Relaxed structures: MgAlB4

Films of MgAlB4 with (100) faces were cut to different thicknesses. Each has the bulk's composition, and bare surfaces. Indices refer to the conventional cell of the ordered crystal (Immm). On the hexagonal axes of the simpler crystal in which Mg and Al aren't told apart, (100) is of the type {11-20}. The in-plane lattice was held at the bulk's, and all atoms relaxed.

MgAlB4 (Immm), relaxed in r2SCAN (VASP):
{"group": "Immm", "cell": {"a": 3.039, "b": 5.248, "c": 6.66}, "sites": [["Al", "2a", 0, 0, 0], ["B", "8l", 0, 0.3334, 0.2491], ["Mg", "2c", 0, 0, 0.5]]}

MgAlB4 (Immm), relaxed in PBEsol (Quantum ESPRESSO):
{"group": "Immm", "cell": {"a": 3.041, "b": 5.251, "c": 6.653}, "sites": [["Al", "2a", 0, 0, 0], ["B", "8l", 0, 0.3334, 0.2492], ["Mg", "2c", 0, 0, 0.5]]}

The (100) surface of MgAlB4 (Immm), 4.6 Å film, relaxed in r2SCAN (VASP):
18
Lattice="5.2484 0 0 0 6.6601 0 0 0 16.0386" pbc="T T F"
Mg 2.624 0 6.217
Al 2.624 3.33 6.434
B 0.816 1.686 6.595
B 4.433 1.686 6.595
B 0.816 4.974 6.595
B 4.433 4.974 6.595
Al 0 0 8.019
B 1.785 1.61 8.019
B 3.463 1.61 8.019
Mg 0 3.33 8.019
B 1.785 5.05 8.019
B 3.463 5.05 8.019
B 0.816 1.686 9.443
B 4.433 1.686 9.443
B 0.816 4.974 9.443
B 4.433 4.974 9.443
Al 2.624 3.33 9.604
Mg 2.624 0 9.821

The (100) surface of MgAlB4 (Immm), 4.6 Å film, relaxed in PBEsol (Quantum ESPRESSO):
18
Lattice="5.2507 0 0 0 6.6532 0 0 0 16.0386" pbc="T T F"
Mg 2.625 0 6.207
Al 2.625 3.327 6.439
B 0.818 1.682 6.594
B 4.433 1.682 6.594
B 0.818 4.971 6.594
B 4.433 4.971 6.594
Al 0 0 8.019
B 1.786 1.613 8.019
B 3.464 1.613 8.019
Mg 0 3.327 8.019
B 1.786 5.04 8.019
B 3.464 5.04 8.019
B 0.818 1.682 9.445
B 4.433 1.682 9.445
B 0.818 4.971 9.445
B 4.433 4.971 9.445
Al 2.625 3.327 9.6
Mg 2.625 0 9.832

The (100) surface of MgAlB4 (Immm), 6.1 Å film, relaxed in r2SCAN (VASP):
24
Lattice="5.2484 0 0 0 6.6601 0 0 0 17.558" pbc="T T F"
Mg 2.624 0 6.246
Al 2.624 3.33 6.52
B 0.801 1.742 6.61
B 4.447 1.742 6.61
B 0.801 4.918 6.61
B 4.447 4.918 6.61
Al 0 0 7.848
B 1.77 1.661 7.999
B 3.479 1.661 7.999
B 1.77 4.999 7.999
B 3.479 4.999 7.999
Mg 0 3.33 8.097
Mg 2.624 0 9.461
B 0.854 1.669 9.559
B 4.394 1.669 9.559
B 0.854 4.991 9.559
B 4.394 4.991 9.559
Al 2.624 3.33 9.71
B 1.823 1.588 10.948
B 3.425 1.588 10.948
B 1.823 5.072 10.948
B 3.425 5.072 10.948
Al 0 0 11.038
Mg 0 3.33 11.312

The (100) surface of MgAlB4 (Immm), 6.1 Å film, relaxed in PBEsol (Quantum ESPRESSO):
24
Lattice="5.2507 0 0 0 6.6532 0 0 0 17.558" pbc="T T F"
Mg 2.625 0 6.238
Al 2.625 3.327 6.511
B 0.804 1.743 6.608
B 4.447 1.743 6.608
B 0.804 4.91 6.608
B 4.447 4.91 6.608
Al 0 0 7.857
B 1.771 1.662 8.001
B 3.48 1.662 8.001
B 1.771 4.991 8.001
B 3.48 4.991 8.001
Mg 0 3.327 8.1
Mg 2.625 0 9.458
B 0.855 1.665 9.557
B 4.396 1.665 9.557
B 0.855 4.988 9.557
B 4.396 4.988 9.557
Al 2.625 3.327 9.701
Al 0 0 11.047
B 1.821 1.583 10.95
B 3.429 1.583 10.95
B 1.821 5.07 10.95
B 3.429 5.07 10.95
Mg 0 3.327 11.32

The (100) surface of MgAlB4 (Immm), 7.6 Å film, relaxed in r2SCAN (VASP):
30
Lattice="5.2484 0 0 0 6.6601 0 0 0 19.0773" pbc="T T F"
Mg 2.624 0 6.244
Al 2.624 3.33 6.465
B 0.803 1.728 6.59
B 4.446 1.728 6.59
B 0.803 4.932 6.59
B 4.446 4.932 6.59
Al 0 0 7.915
B 1.769 1.635 8.005
B 3.479 1.635 8.005
B 1.769 5.025 8.005
B 3.479 5.025 8.005
Mg 0 3.33 8.069
Mg 2.624 0 9.539
B 0.862 1.64 9.539
B 4.386 1.64 9.539
Al 2.624 3.33 9.539
B 0.862 5.02 9.539
B 4.386 5.02 9.539
Mg 0 3.33 11.009
B 1.769 1.635 11.073
B 3.479 1.635 11.073
B 1.769 5.025 11.073
B 3.479 5.025 11.073
Al 0 0 11.162
B 0.803 1.728 12.487
B 4.446 1.728 12.487
B 0.803 4.932 12.487
B 4.446 4.932 12.487
Al 2.624 3.33 12.612
Mg 2.624 0 12.833

The (100) surface of MgAlB4 (Immm), 7.6 Å film, relaxed in PBEsol (Quantum ESPRESSO):
30
Lattice="5.2507 0 0 0 6.6532 0 0 0 19.0773" pbc="T T F"
Mg 2.625 0 6.235
Al 2.625 3.327 6.456
B 0.807 1.727 6.588
B 4.444 1.727 6.588
B 0.807 4.926 6.588
B 4.444 4.926 6.588
Al 0 0 7.914
B 1.77 1.635 8.008
B 3.481 1.635 8.008
B 1.77 5.018 8.008
B 3.481 5.018 8.008
Mg 0 3.327 8.07
Mg 2.625 0 9.539
B 0.862 1.635 9.539
B 4.389 1.635 9.539
Al 2.625 3.327 9.539
B 0.862 5.019 9.539
B 4.389 5.019 9.539
Mg 0 3.327 11.007
B 1.77 1.635 11.069
B 3.481 1.635 11.069
B 1.77 5.018 11.069
B 3.481 5.018 11.069
Al 0 0 11.163
B 0.807 1.727 12.489
B 4.444 1.727 12.489
B 0.807 4.926 12.489
B 4.444 4.926 12.489
Al 2.625 3.327 12.621
Mg 2.625 0 12.843

The (100) surface of MgAlB4 (Immm), 9.1 Å film, relaxed in r2SCAN (VASP):
36
Lattice="5.2484 0 0 0 6.6601 0 0 0 20.5966" pbc="T T F"
Mg 2.624 0 6.248
Al 2.624 3.33 6.492
B 0.798 1.723 6.597
B 4.45 1.723 6.597
B 0.798 4.937 6.597
B 4.45 4.937 6.597
Al 0 0 7.878
B 1.771 1.654 8.003
B 3.478 1.654 8.003
B 1.771 5.006 8.003
B 3.478 5.006 8.003
Mg 0 3.33 8.061
Mg 2.624 0 9.516
B 0.864 1.667 9.546
B 4.384 1.667 9.546
B 0.864 4.993 9.546
B 4.384 4.993 9.546
Al 2.624 3.33 9.579
Al 0 0 11.018
B 1.76 1.663 11.051
B 3.489 1.663 11.051
Mg 0 3.33 11.081
B 1.76 4.997 11.051
B 3.489 4.997 11.051
Mg 2.624 0 12.535
B 0.853 1.676 12.593
B 4.395 1.676 12.593
B 0.853 4.984 12.593
B 4.395 4.984 12.593
Al 2.624 3.33 12.719
B 1.826 1.607 14
B 3.423 1.607 14
B 1.826 5.053 14
B 3.423 5.053 14
Al 0 0 14.105
Mg 0 3.33 14.349

The (100) surface of MgAlB4 (Immm), 9.1 Å film, relaxed in PBEsol (Quantum ESPRESSO):
36
Lattice="5.2507 0 0 0 6.6532 0 0 0 20.5966" pbc="T T F"
Mg 2.625 0 6.244
Al 2.625 3.327 6.485
B 0.802 1.723 6.597
B 4.449 1.723 6.597
B 0.802 4.931 6.597
B 4.449 4.931 6.597
Al 0 0 7.888
B 1.771 1.654 8.007
B 3.479 1.654 8.007
B 1.771 4.999 8.007
B 3.479 4.999 8.007
Mg 0 3.327 8.065
Mg 2.625 0 9.516
B 0.865 1.661 9.546
B 4.386 1.661 9.546
B 0.865 4.992 9.546
B 4.386 4.992 9.546
Al 2.625 3.327 9.57
Al 0 0 11.027
B 1.76 1.665 11.05
B 3.49 1.665 11.05
Mg 0 3.327 11.08
B 1.76 4.988 11.05
B 3.49 4.988 11.05
Mg 2.625 0 12.532
B 0.854 1.673 12.589
B 4.397 1.673 12.589
B 0.854 4.981 12.589
B 4.397 4.981 12.589
Al 2.625 3.327 12.709
B 1.823 1.604 14
B 3.427 1.604 14
B 1.823 5.049 14
B 3.427 5.049 14
Al 0 0 14.112
Mg 0 3.327 14.353
